Relaxed structures: Ta2Nb3Ru5

In Ta2Nb3Ru5, one Ta atom in 6 was replaced by Ti, Hf or Pb. All runs used one cell of 30 atoms, in which the atoms and the lattice relaxed.

Ta2Nb3Ru5 (P2/m), relaxed in HSE06:
{"group": "P2/m", "cell": {"a": 6.892, "b": 3.064, "c": 7.439, "beta": 96.15}, "sites": [["Nb", "1a", 0, 0, 0], ["Nb", "2m", 0.3549, 0, 0.1794], ["Ru", "1h", 0.5, 0.5, 0.5], ["Ru", "2n", 0.0814, 0.5, 0.3225], ["Ru", "2n", 0.3243, 0.5, 0.8726], ["Ta", "2m", 0.2155, 0, 0.6006]]}

Ta2Nb3Ru5 (P2/m), relaxed in HSE12s:
{"group": "P2/m", "cell": {"a": 6.878, "b": 3.058, "c": 7.427, "beta": 96.13}, "sites": [["Nb", "1a", 0, 0, 0], ["Nb", "2m", 0.3551, 0, 0.1795], ["Ru", "1h", 0.5, 0.5, 0.5], ["Ru", "2n", 0.0814, 0.5, 0.3229], ["Ru", "2n", 0.3244, 0.5, 0.8722], ["Ta", "2m", 0.2154, 0, 0.6007]]}

Ti substituting for Ta in Ta2Nb3Ru5 (P2/m), 1 in 6, relaxed in r2SCAN:
30
Lattice="-6.91 0 0.0246 0.7048 0 -7.3843 0 -9.2256 0" pbc="T T T"
Nb 0.702 -6.144 -7.383
Nb 0.702 -3.082 -7.383
Ru -1.596 -7.692 -6.454
Ru -1.596 -1.533 -6.454
Ru -1.608 -4.613 -6.445
Nb -3.856 -6.153 -6.029
Nb -3.856 -3.073 -6.029
Nb -3.853 0 -6.012
Ru -5.857 -7.697 -4.985
Ru -5.863 -4.613 -4.984
Ru -5.857 -1.529 -4.985
Ta -1.062 -6.159 -4.425
Ta -1.062 -3.067 -4.425
Ta -1.047 0 -4.419
Ru -3.106 -7.697 -3.677
Ru -3.105 -4.613 -3.679
Ru -3.106 -1.528 -3.677
Ta -5.144 -6.171 -2.93
Ta -5.144 -3.054 -2.93
Ti -5.144 0 -2.926
Ru -0.332 -7.697 -2.366
Ru -0.338 -4.613 -2.375
Ru -0.332 -1.529 -2.366
Nb -2.367 0 -1.354
Nb -2.352 -6.151 -1.34
Nb -2.352 -3.075 -1.34
Ru -4.614 -7.705 -0.917
Ru -4.606 -4.613 -0.917
Ru -4.614 -1.521 -0.917
Nb -6.907 0 0.024

Ti substituting for Ta in Ta2Nb3Ru5 (P2/m), 1 in 6, relaxed in PBEsol:
30
Lattice="-6.8784 0 0.0246 0.7018 0 -7.3321 0 -9.1656 0" pbc="T T T"
Nb 0.699 -6.107 -7.331
Nb 0.699 -3.059 -7.331
Ru -1.585 -7.643 -6.424
Ru -1.594 -4.583 -6.416
Ru -1.585 -1.523 -6.424
Nb -3.836 -6.114 -5.981
Nb -3.836 -3.051 -5.981
Nb -3.834 0 -5.965
Ru -5.826 -7.648 -4.952
Ru -5.833 -4.583 -4.952
Ru -5.826 -1.518 -4.952
Ta -1.058 -6.119 -4.4
Ta -1.058 -3.047 -4.4
Ta -1.043 0 -4.394
Ru -3.092 -4.583 -3.653
Ru -3.093 -7.649 -3.649
Ru -3.093 -1.516 -3.649
Ta -5.12 -6.131 -2.903
Ta -5.12 -3.034 -2.903
Ti -5.121 0 -2.898
Ru -0.339 -4.583 -2.354
Ru -0.331 -7.649 -2.346
Ru -0.331 -1.517 -2.346
Nb -2.344 -6.112 -1.336
Nb -2.344 -3.054 -1.336
Nb -2.356 0 -1.348
Ru -4.597 -7.657 -0.898
Ru -4.59 -4.583 -0.894
Ru -4.597 -1.508 -0.898
Nb -6.875 0 0.025

Ti substituting for Ta in Ta2Nb3Ru5 (P2/m), 1 in 6, relaxed in HSE06:
30
Lattice="-6.8734 0 0.0357 0.713 0 -7.3683 0 -9.1946 0" pbc="T T T"
Ru -1.588 -7.667 -6.428
Ru -1.61 -4.597 -6.41
Ru -1.588 -1.527 -6.428
Nb -3.842 -6.127 -6.024
Nb -3.842 -3.067 -6.024
Nb -3.835 0 -5.996
Ru -5.825 -7.673 -4.964
Ru -5.831 -4.597 -4.959
Ru -5.825 -1.521 -4.964
Ta -1.054 -6.139 -4.408
Ta -1.054 -3.056 -4.408
Ta -1.038 0 -4.401
Ru -3.083 -7.672 -3.662
Ru -3.082 -4.597 -3.665
Ru -3.083 -1.522 -3.662
Ta -5.109 -6.152 -2.92
Ta -5.109 -3.042 -2.92
Ti -5.111 0 -2.917
Ru -0.321 -7.672 -2.359
Ru -0.325 -4.597 -2.374
Ru -0.321 -1.522 -2.359
Nb -2.323 -6.123 -1.315
Nb -2.323 -3.071 -1.315
Nb -2.345 0 -1.338
Ru -4.574 -7.68 -0.921
Ru -4.56 -4.597 -0.926
Ru -4.574 -1.514 -0.921
Nb -0.001 -6.111 0
Nb -0.001 -3.084 0
Nb -6.864 0 0.035

Ti substituting for Ta in Ta2Nb3Ru5 (P2/m), 1 in 6, relaxed in HSE12s:
30
Lattice="-6.8593 0 0.034 0.7098 0 -7.3567 0 -9.1779 0" pbc="T T T"
Ru -1.588 -7.653 -6.413
Ru -1.607 -4.589 -6.399
Ru -1.588 -1.525 -6.413
Nb -3.833 -6.117 -6.015
Nb -3.833 -3.06 -6.015
Nb -3.828 0 -5.989
Ru -5.814 -7.658 -4.955
Ru -5.82 -4.589 -4.952
Ru -5.814 -1.52 -4.955
Ta -1.051 -6.127 -4.402
Ta -1.051 -3.051 -4.402
Ta -1.035 0 -4.394
Ru -3.077 -7.658 -3.657
Ru -3.077 -4.589 -3.66
Ru -3.077 -1.52 -3.657
Ta -5.1 -6.141 -2.917
Ta -5.1 -3.037 -2.917
Ti -5.103 0 -2.914
Ru -0.321 -7.657 -2.359
Ru -0.326 -4.589 -2.372
Ru -0.321 -1.521 -2.359
Nb -2.321 -6.114 -1.314
Nb -2.321 -3.064 -1.314
Nb -2.342 0 -1.337
Ru -4.563 -7.666 -0.925
Ru -4.552 -4.589 -0.927
Ru -4.563 -1.512 -0.925
Nb -0.001 -6.104 0.001
Nb -0.001 -3.074 0.001
Nb -6.851 0 0.033

Hf substituting for Ta in Ta2Nb3Ru5 (P2/m), 1 in 6, relaxed in r2SCAN:
30
Lattice="-6.9353 0 0.0203 0.7028 0 -7.3969 0 -9.2704 0" pbc="T T T"
Nb 0.69 -6.149 -7.396
Nb 0.69 -3.122 -7.396
Ru -1.609 -7.727 -6.463
Ru -1.609 -1.543 -6.463
Ru -1.62 -4.635 -6.449
Nb -3.872 -6.163 -6.041
Nb -3.872 -3.107 -6.041
Nb -3.862 0 -6.036
Ru -5.885 -7.708 -5.037
Ru -5.888 -4.635 -4.985
Ru -5.885 -1.563 -5.037
Ta -1.062 -6.184 -4.44
Ta -1.062 -3.087 -4.44
Ta -1.056 0 -4.44
Ru -3.092 -7.702 -3.708
Ru -3.112 -4.635 -3.689
Ru -3.092 -1.569 -3.708
Ta -5.163 -6.184 -2.933
Ta -5.163 -3.087 -2.933
Hf -5.15 0 -2.936
Ru -0.358 -7.711 -2.368
Ru -0.34 -4.635 -2.383
Ru -0.358 -1.56 -2.368
Nb -2.357 -6.18 -1.345
Nb -2.357 -3.09 -1.345
Nb -2.366 0 -1.344
Ru -4.64 -7.7 -0.86
Ru -4.612 -4.635 -0.925
Ru -4.64 -1.571 -0.86
Nb -0.032 0 -0.013

Hf substituting for Ta in Ta2Nb3Ru5 (P2/m), 1 in 6, relaxed in PBEsol:
30
Lattice="-6.9023 0 0.0217 0.7011 0 -7.3461 0 -9.2099 0" pbc="T T T"
Nb 0.691 -6.114 -7.344
Nb 0.691 -3.096 -7.344
Ru -1.594 -7.676 -6.435
Ru -1.606 -4.605 -6.425
Ru -1.594 -1.533 -6.435
Nb -3.851 -6.128 -5.991
Nb -3.851 -3.082 -5.991
Nb -3.844 0 -5.988
Ru -5.855 -7.658 -4.999
Ru -5.855 -4.605 -4.957
Ru -5.855 -1.552 -4.999
Ta -1.057 -6.142 -4.416
Ta -1.057 -3.067 -4.416
Ta -1.052 0 -4.415
Ru -3.077 -7.652 -3.682
Ru -3.097 -4.605 -3.662
Ru -3.077 -1.557 -3.682
Ta -5.138 -6.143 -2.905
Ta -5.138 -3.067 -2.905
Hf -5.127 0 -2.909
Ru -0.342 -4.605 -2.363
Ru -0.359 -7.66 -2.346
Ru -0.359 -1.55 -2.346
Nb -2.349 -6.139 -1.341
Nb -2.349 -3.071 -1.341
Nb -2.356 0 -1.339
Ru -4.599 -4.605 -0.899
Ru -4.617 -7.652 -0.844
Ru -4.617 -1.558 -0.844
Nb -0.022 0 -0.009

Pb substituting for Ta in Ta2Nb3Ru5 (P2/m), 1 in 6, relaxed in r2SCAN:
30
Lattice="-6.9513 0 0.0295 0.7141 0 -7.4173 0 -9.2586 0" pbc="T T T"
Nb 0.691 -6.147 -7.411
Nb 0.691 -3.111 -7.411
Nb 0.637 0 -7.415
Ru -1.603 -7.722 -6.469
Ru -1.621 -4.629 -6.469
Ru -1.603 -1.537 -6.469
Nb -3.869 -6.155 -6.056
Nb -3.869 -3.104 -6.056
Nb -3.852 0 -6.051
Ru -5.904 -7.669 -5.075
Ru -5.904 -1.589 -5.075
Ru -5.881 -4.629 -4.984
Ta -1.055 -6.167 -4.445
Ta -1.055 -3.092 -4.445
Ta -1.021 0 -4.439
Ru -3.06 -7.679 -3.76
Ru -3.06 -1.58 -3.76
Ru -3.115 -4.629 -3.679
Pb -5.15 0 -2.96
Ta -5.167 -6.191 -2.933
Ta -5.167 -3.067 -2.933
Ru -0.372 -7.682 -2.366
Ru -0.332 -4.629 -2.383
Ru -0.372 -1.577 -2.366
Nb -2.364 -6.175 -1.344
Nb -2.364 -3.084 -1.344
Nb -2.395 0 -1.347
Ru -4.642 -4.629 -0.92
Ru -4.641 -7.687 -0.812
Ru -4.641 -1.571 -0.812

Pb substituting for Ta in Ta2Nb3Ru5 (P2/m), 1 in 6, relaxed in PBEsol:
30
Lattice="-6.9191 0 0.0318 0.7134 0 -7.3724 0 -9.1898 0" pbc="T T T"
Nb 0.692 -6.102 -7.368
Nb 0.692 -3.087 -7.368
Nb 0.644 0 -7.366
Ru -1.59 -7.663 -6.446
Ru -1.606 -4.595 -6.448
Ru -1.59 -1.527 -6.446
Nb -3.848 -6.108 -6.007
Nb -3.848 -3.082 -6.007
Nb -3.836 0 -6.008
Ru -5.87 -7.613 -5.044
Ru -5.848 -4.595 -4.955
Ru -5.87 -1.577 -5.044
Ta -1.046 -6.12 -4.424
Ta -1.046 -3.07 -4.424
Ta -1.018 0 -4.42
Ru -3.043 -7.622 -3.735
Ru -3.099 -4.595 -3.656
Ru -3.043 -1.568 -3.735
Ta -5.141 -6.146 -2.905
Ta -5.141 -3.044 -2.905
Pb -5.124 0 -2.937
Ru -0.333 -4.595 -2.365
Ru -0.372 -7.628 -2.346
Ru -0.372 -1.561 -2.346
Nb -2.359 -6.129 -1.341
Nb -2.359 -3.061 -1.341
Nb -2.384 0 -1.343
Ru -4.626 -4.595 -0.896
Ru -4.627 -7.634 -0.795
Ru -4.627 -1.556 -0.795

Pb substituting for Ta in Ta2Nb3Ru5 (P2/m), 1 in 6, relaxed in HSE12s (doubtful: the cells may differ in a second way, such as a distortion that only some of them made, so their differences needn't come from the stated change):
30
Lattice="-6.9278 0 -0.0276 0.6512 0 -7.3258 0 -9.2477 0" pbc="T T T"
Ru -1.691 -7.712 -6.388
Ru -1.671 -4.624 -6.375
Ru -1.691 -1.535 -6.388
Nb -3.88 -6.076 -6.018
Nb -3.88 -3.172 -6.018
Nb -3.803 0 -5.91
Ru -5.854 -7.674 -5.168
Ru -5.854 -1.574 -5.168
Ru -5.885 -4.624 -4.952
Ta -1.059 -6.167 -4.405
Ta -1.059 -3.081 -4.405
Ta -0.985 0 -4.421
Ru -3.076 -7.676 -3.725
Ru -3.113 -4.624 -3.671
Ru -3.076 -1.572 -3.725
Ta -5.161 -6.195 -2.926
Ta -5.161 -3.053 -2.926
Pb -5.152 0 -2.946
Ru -0.377 -7.68 -2.399
Ru -0.335 -4.624 -2.368
Ru -0.377 -1.568 -2.399
Nb -2.458 0 -1.361
Nb -2.35 -6.177 -1.333
Nb -2.35 -3.07 -1.333
Ru -4.585 -4.624 -0.961
Ru -4.754 -7.694 -0.713
Ru -4.754 -1.553 -0.713
Nb -0.226 0 -0.115
Nb -0.061 -6.081 -0.02
Nb -0.061 -3.166 -0.02
